Monoclinic Zr4Ni8AlGaSb2 from first principles

This crystal was derived from Zr2Ni4GaSb (P-3m1) by replacing 50% of the Ga by Al in an ordered pattern.

r2SCAN: meta-GGA DFT, gave the structure
HSE06: hybrid DFT, relaxed for itself
PBEsol: plane-wave DFT, relaxed for itself

Computing times, on virtual CPUs of a shared AMD EPYC server
Method | k-points | One run
r2SCAN | 8×8×8 | 5.2 min on 4 CPUs
PBEsol | 8×8×8 | 3.2 min on 2 CPUs
r2SCAN+rVV10 | 8×8×8 | 71 s on 4 CPUs
HISS | 8×8×8 | 2.4 min on 16 CPUs
HSE06 | 8×8×8 | 2.4 min on 16 CPUs
PBEsol+DMFT (w2dynamics) | 8×6×8 | not given
One run is the wall time to compute the 16-atom cell from scratch, at fixed geometry with those k-points, plus any analysis of its bands, orbitals and charges, which differs between methods. DMFT's k-points and times are for primitive cells, which can have fewer atoms, and one run covers its bands and all the iterations of its loop.

The properties listed below are for a state with no moment on Ni. HSE06 tends to make a metal's bands too wide and its moments too large, so a GGA is often nearer to measurement. The density of states is a broadened average over interpolated bands, and can be 20% or more from the value at the Fermi level itself.

data_Zr4Ni8AlGaSb2
_symmetry_space_group_name_H-M 'C2/m'
_symmetry_Int_Tables_number 12
_cell_length_a 17.859
_cell_length_b 4.136
_cell_length_c 7.166
_cell_angle_alpha 90
_cell_angle_beta 113.65
_cell_angle_gamma 90
loop_
_atom_site_label
_atom_site_fract_x
_atom_site_fract_y
_atom_site_fract_z
Ni1 0.3002 0 0.633
Ni2 0.7997 0 0.1332
Ni3 0.54 0 0.2059
Ni4 0.04 0 0.7075
Al1 0 0 0
Ga1 0 0.5 0.5
Zr1 0.1206 0 0.4548
Zr2 0.3797 0 0.0472
Sb1 0.2496 0 0.2498

Formation energy (eV/atom): r2SCAN gives −0.610, HSE06 gives −0.662, PBEsol gives −0.626
Volume per atom (Å³): r2SCAN gives 15.15, HSE06 gives 15.05, PBEsol gives 14.89
Bulk modulus (GPa): PBEsol gives 165
Density of states within 0.4 eV of E_F (states/eV per atom): r2SCAN gives 0.50, HSE06 gives 0.39, PBEsol gives 0.56
Shear modulus (GPa): PBEsol gives 73
Debye temperature from elasticity (K): PBEsol gives 405

It has no band gap in r2SCAN, and the states at the Fermi level are mainly Ni d and Zr d. It has none in HISS or HSE06 either. The machine-learned potential SevenNet-l3i5 disagrees on the shear modulus, giving 42 GPa. Dynamical mean-field theory (PBEsol+DMFT in w2dynamics; U = 8.5 eV and J = 0.93 eV on Ni d; a static U of 2 eV on Sb p) describes the paramagnet at 600 K. Such results depend on U and J, and some true Mott insulators stay metals. The paramagnet is a Fermi liquid. It has a mass enhancement of 1.2 and no large unscreened d moment.

At 0 K, PBEsol finds no imaginary vibration at the zone centre.